Relaxed structures: LiTiO2

A uniaxial stress strained LiTiO2 along [1-100]. Positive strain is tensile. Indices refer to the conventional cell of the ordered crystal (R-3m). On the cubic axes of the simpler crystal in which Li and Ti aren't told apart, [1-100] is of the type <211>. The atoms and the rest of the lattice relaxed, so that the only stress is the imposed one.

LiTiO2 (R-3m), -1.6% uniaxial strain along [1-100], relaxed in PBEsol (VASP):
{"group": "C2/m", "cell": {"a": 4.905, "b": 2.89, "c": 5.215, "beta": 108.27}, "sites": [["Li", "2d", 0, 0.5, 0.5], ["O", "4i", 0.2445, 0.5, 0.2401], ["Ti", "2a", 0, 0, 0]]}

LiTiO2 (R-3m), -0.8% uniaxial strain along [1-100], relaxed in PBEsol (VASP):
{"group": "C2/m", "cell": {"a": 4.944, "b": 2.884, "c": 5.212, "beta": 108.42}, "sites": [["Li", "2d", 0, 0.5, 0.5], ["O", "4i", 0.2455, 0.5, 0.2398], ["Ti", "2a", 0, 0, 0]]}

LiTiO2 (R-3m), +0.8% uniaxial strain along [1-100], relaxed in PBEsol (VASP):
{"group": "C2/m", "cell": {"a": 5.024, "b": 2.872, "c": 5.21, "beta": 108.79}, "sites": [["Li", "2d", 0, 0.5, 0.5], ["O", "4i", 0.2476, 0.5, 0.2392], ["Ti", "2a", 0, 0, 0]]}

LiTiO2 (R-3m), +1.6% uniaxial strain along [1-100], relaxed in PBEsol (VASP):
{"group": "C2/m", "cell": {"a": 5.064, "b": 2.866, "c": 5.211, "beta": 109.02}, "sites": [["Li", "2d", 0, 0.5, 0.5], ["O", "4i", 0.2488, 0.5, 0.2389], ["Ti", "2a", 0, 0, 0]]}

LiTiO2 (R-3m), +1.6% uniaxial strain along [1-100], other dimensions held, relaxed in PBEsol (VASP):
{"group": "C2/m", "cell": {"a": 5.064, "b": 2.878, "c": 5.219, "beta": 108.87}, "sites": [["Li", "2d", 0, 0.5, 0.5], ["O", "4i", 0.2478, 0.5, 0.2382], ["Ti", "2a", 0, 0, 0]]}
